Computed properties of C18H12P2 (P21/c)

This crystal was derived from C18H12N2 (P21/c) by replacing N by P.

Method
We optimised the atoms and lattice with plane-wave r2SCAN+D3(BJ) in our DFT code, keeping the symmetry. For comparison we relaxed it with the hybrid HSE06+D3(BJ) (our DFT code).

Computing times, on virtual CPUs of a shared AMD EPYC server
Method | k-points | One run
r2SCAN+D3(BJ) (our DFT code) | 2×4×3 | 2 min on 2 CPUs
r2SCAN+D3(BJ) (VASP) | 2×4×3 | not given
MGGAC (VASP) | 2×4×3 | not given
r2SCAN+D3(BJ)-ATM (our DFT code) | 2×4×3 | 95 s on 4 CPUs
HISS+SOC (our DFT code) | 2×3×2 | 6.5 min on 12 CPUs
HSE06+D3(BJ) (our DFT code) | 2×3×2 | 2.8 min on 2 CPUs
One run is the wall time to compute the 64-atom cell from scratch, at fixed geometry with those k-points, plus any analysis of its bands, orbitals and charges, which differs between methods. Semilocal runs correct the energies, forces and stresses of HISS+SOC (our DFT code) and HSE06+D3(BJ) (our DFT code) for a coarse k-mesh, and a single run's time leaves them out.

An atom moved by 1.4 Å as the cell relaxed, so its bonds may not be those that it was built with. The cell's proportions changed by 50% as it relaxed. The formation energy's elemental references include diamond-cubic C and orthorhombic P. HSE06+D3(BJ) (our DFT code): In tests on layered crystals, this functional made a layer's own lattice about 1% too small, and put the layers about 3% too close. The HSE06+D3(BJ) k-mesh is coarse, which can put its gap about 0.05 eV off.

Structure
The crystal is monoclinic, P21/c (No. 14), with a = 13.817 Å, b = 7.364 Å, c = 7.211 Å, β = 103.2°. Its sites are H 4e (0.6148, 0.183, 0.358), 4e (0.5045, 0.450, 0.336), 4e (0.4249, 0.259, 0.112), 4e (0.2434, 0.306, 0.051), 4e (0.0734, 0.311, 0.016), 4e (0.1583, 0.611, 0.229); C 4e (0.2516, 0.844, 0.091), 4e (0.3538, 0.819, 0.127), 4e (0.5842, 0.469, 0.361), 4e (0.3759, 0.144, 0.110), 4e (0.2739, 0.171, 0.075), 4e (0.2110, 0.021, 0.068), 4e (0.1028, 0.023, 0.032), 4e (0.0606, 0.848, 0.023), 4e (0.0415, 0.176, 0.009); P 4e (0.1548, 0.672, 0.041).

Properties
Property | r2SCAN+D3(BJ) | HSE06+D3(BJ)
Band gap (eV) | 2.63 | 3.22
Formation energy (eV/atom) | 0.008 | 0.053
Volume per atom (Å³) | 11.16 | 11.10
Harmonic-mean electron mass (m_e) | 1.096 | 1.059

In r2SCAN+D3(BJ) the gap is direct; the valence edge is mainly C p; the conduction edge is mainly C p.

Stability
At 0 K, rVV10 in our DFT code finds no imaginary vibration at the zone centre.